Relaxed structures: BeSiN2

Hydrostatic pressure was applied to BeSiN2. The atoms and the lattice relaxed at each pressure.

BeSiN2 (I-42d), relaxed in r2SCAN (VASP):
{"group": "I-42d", "cell": {"a": 4.054, "c": 8.12}, "sites": [["Be", "4a", 0, 0, 0], ["N", "8d", 0.2437, 0.75, 0.625], ["Si", "4b", 0, 0, 0.5]]}

BeSiN2 (I-42d), relaxed in PBEsol (GPAW):
{"group": "I-42d", "cell": {"a": 4.064, "c": 8.152}, "sites": [["Be", "4a", 0, 0, 0], ["N", "8d", 0.2462, 0.75, 0.625], ["Si", "4b", 0, 0, 0.5]]}

BeSiN2 (I-42d), at 2.5 GPa, relaxed in r2SCAN (VASP):
{"group": "I-42d", "cell": {"a": 4.039, "c": 8.095}, "sites": [["Be", "4a", 0, 0, 0], ["N", "8d", 0.2445, 0.75, 0.625], ["Si", "4b", 0, 0, 0.5]]}

BeSiN2 (I-42d), at 2.5 GPa, relaxed in PBEsol (GPAW):
{"group": "I-42d", "cell": {"a": 4.049, "c": 8.127}, "sites": [["Be", "4a", 0, 0, 0], ["N", "8d", 0.247, 0.75, 0.625], ["Si", "4b", 0, 0, 0.5]]}

BeSiN2 (I-42d), at 5 GPa, relaxed in r2SCAN (VASP):
{"group": "I-42d", "cell": {"a": 4.024, "c": 8.072}, "sites": [["Be", "4a", 0, 0, 0], ["N", "8d", 0.2452, 0.75, 0.625], ["Si", "4b", 0, 0, 0.5]]}

BeSiN2 (I-42d), at 5 GPa, relaxed in PBEsol (GPAW):
{"group": "I-42d", "cell": {"a": 4.035, "c": 8.103}, "sites": [["Be", "4a", 0, 0, 0], ["N", "8d", 0.2477, 0.75, 0.625], ["Si", "4b", 0, 0, 0.5]]}

BeSiN2 (I-42d), at 7.5 GPa, relaxed in r2SCAN (VASP):
{"group": "I-42d", "cell": {"a": 4.01, "c": 8.05}, "sites": [["Be", "4a", 0, 0, 0], ["N", "8d", 0.2459, 0.75, 0.625], ["Si", "4b", 0, 0, 0.5]]}

BeSiN2 (I-42d), at 7.5 GPa, relaxed in PBEsol (GPAW):
{"group": "I-42d", "cell": {"a": 4.02, "c": 8.08}, "sites": [["Be", "4a", 0, 0, 0], ["N", "8d", 0.2484, 0.75, 0.625], ["Si", "4b", 0, 0, 0.5]]}

BeSiN2 (I-42d), at 10 GPa, relaxed in r2SCAN (VASP):
{"group": "I-42d", "cell": {"a": 3.997, "c": 8.028}, "sites": [["Be", "4a", 0, 0, 0], ["N", "8d", 0.2466, 0.75, 0.625], ["Si", "4b", 0, 0, 0.5]]}

BeSiN2 (I-42d), at 10 GPa, relaxed in PBEsol (GPAW):
{"group": "I-42d", "cell": {"a": 4.007, "c": 8.058}, "sites": [["Be", "4a", 0, 0, 0], ["N", "8d", 0.2491, 0.75, 0.625], ["Si", "4b", 0, 0, 0.5]]}
